TaHfVN3 (P-6)

TaHfVN3 was modelled from TaNbVN3 (P-6; itself made from TaN by substitution) by replacing Nb by Hf.

r2SCAN: meta-GGA DFT (our DFT code), gave the structure
PBEsol: plane-wave DFT (our DFT code), relaxed for itself

Computing times, on virtual CPUs of a shared AMD EPYC server
Method | k-points | One run
r2SCAN (our DFT code) | 9×9×14 | 72 s on 1 CPU
PBEsol (our DFT code) | 9×9×14 | 47 s on 1 CPU
r2SCAN+SOC (our DFT code) | 9×9×14 | 2.2 min on 1 CPU
HSE06 (our DFT code) | 7×7×11 | 65 s on 4 CPUs
RPA@r2SCAN (VASP) | n/a | not given
PBEsol+DMFT (w2dynamics) | 18×12×12 | not given
One run is the wall time to compute the 6-atom cell from scratch, at fixed geometry with those k-points, plus any analysis of its bands, orbitals and charges, which differs between methods. The RPA's time for a cell covers about twenty starts of its program, on the primitive cell and several k-meshes, which count as one run. DMFT's k-points and times are for primitive cells, which can have fewer atoms, and one run covers its bands and all the iterations of its loop.

The plasma energy is the unscreened one, from the bands' slopes on the Fermi surface, which was sampled on a fine grid of its own, and not on the k-mesh. It is not the plasmon's energy, which is shifted by transitions between bands. Among metals that have been measured, Drude fits to optical data mostly come within 10% of such values for simple and noble metals. They are up to about 40% lower for transition metals and their compounds, and lower still for strongly correlated ones. The mean over directions is a root mean square. Spin-orbit coupling can matter with Hf and Ta: in tests on metals with 5d elements, it lowered the plasma energy by 5% typically and 17% at most. The resistivity is only the part that phonons cause in a perfect, ordered crystal, by the Boltzmann equation with harmonic phonons and no thermal expansion. In tests, half of 74 compounds measured 1.1 to 2 times r2SCAN's value, or 1.2 to 2.1 times PBEsol's, in part from their defects. A quarter measured more, carbides often several times as much, and a few about a third less than was computed. Spin-orbit coupling is left out, and can matter with Hf or Ta: in tests with Ta, W, Re, Ir and Pt, leaving it out put the resistivity 4 to 36% low. The mean over directions is the inverse of the mean conductivity, and is near a polycrystal's value.

Formation energy (eV/atom): r2SCAN gives −1.271, PBEsol gives −1.267
Volume per atom (Å³): r2SCAN gives 10.98, PBEsol gives 10.79
Resistivity from phonons at 300 K (mean over directions), in μΩ cm: r2SCAN gives 53.3, PBEsol gives 43.4
Drude plasma energy (mean over directions), in eV: r2SCAN gives 3.18, PBEsol gives 3.16

It has no band gap in r2SCAN. It has none in HSE06 either. Dynamical mean-field theory (PBEsol+DMFT in w2dynamics; U = 5.8 eV and J = 0.64 eV on V d; a static U of 6 eV on N p) describes the paramagnet at 600 K. Such results depend on U and J, and some true Mott insulators stay metals. The paramagnet is a Fermi liquid. It has a mass enhancement of 1.2 and no large unscreened d moment.

At 0 K, r2SCAN finds no imaginary vibration in a supercell of 120 atoms, though the machine-learned potential SevenNet-0 finds it unstable, with imaginary vibration in a supercell of 48 atoms (down to 34i cm⁻¹). The RPA's numerical error is about 5 meV per atom in a crystal with a clear gap and 15 in one without, or at times three times that, so it doesn't resolve smaller differences. In RPA@r2SCAN (VASP), at the r2SCAN geometry, this crystal's formation energy from the elements is −1.141 eV/atom.

data_TaHfVN3
_symmetry_space_group_name_H-M 'P-6'
_symmetry_Int_Tables_number 174
_cell_length_a 5.152
_cell_length_b 5.152
_cell_length_c 2.865
_cell_angle_alpha 90
_cell_angle_beta 90
_cell_angle_gamma 120
loop_
_atom_site_label
_atom_site_fract_x
_atom_site_fract_y
_atom_site_fract_z
N1 0.0054 0.4082 0
V1 0.3333 0.6667 0.5
Hf1 0 0 0
Ta1 0.6667 0.3333 0.5